Zn4SSeTe2 (R3m)

This crystal was modelled from Cd4SSeTe2 (R3m; itself made from Cd4SeTe3 by substitution) by replacing Cd by Zn.

Structure relaxed by PBEsol in the program VASP. Relaxed separately: the machine-learned potential PET-OMAD-S.

Computing times, on virtual CPUs of a shared server
Method | k-points | One run
PBEsol (VASP) | 7×7×7 | 3.5 min on 1 CPU
PET-OMAD-S | n/a | under 1 s on 1 CPU
One run is the wall time to compute the 8-atom cell from scratch, at fixed geometry with those k-points, plus any analysis of its bands, orbitals and charges, which differs between methods.

Spin-orbit coupling is left out of the properties listed below, though the crystal holds Te. The formation energy's elemental references include the S8 molecule.

Property | PBEsol | PET-OMAD-S
Band gap (eV) | 0.38 | n/a
Formation energy (eV/atom) | −0.517 | −0.525
Volume per atom (Å³) | 24.31 | 24.31
Bulk modulus (GPa) | n/a | 56
Harmonic-mean electron mass (m_e) | 0.094 | n/a
Harmonic-mean hole mass (m_e) | 0.20 | n/a

In PBEsol the gap is direct; the valence edge is mainly Te p.

At 0 K, PET-OMAD-S finds no imaginary vibration in a supercell of 32 atoms.

The crystal is trigonal (R3m). Its primitive cell in POSCAR format:
Zn4SSeTe2
1.0
-4.099 0 0
-2.0495 -3.5498 0
2.0495 1.1833 13.3666
S Se Zn Te
1 1 4 2
Direct
0.1897 0.1897 0.569
0.9333 0.9333 0.8
0.994 0.994 0.9819
0.2477 0.2477 0.7431
0.5074 0.5074 0.5222
0.7504 0.7504 0.2513
0.4419 0.4419 0.3258
0.6855 0.6855 0.0566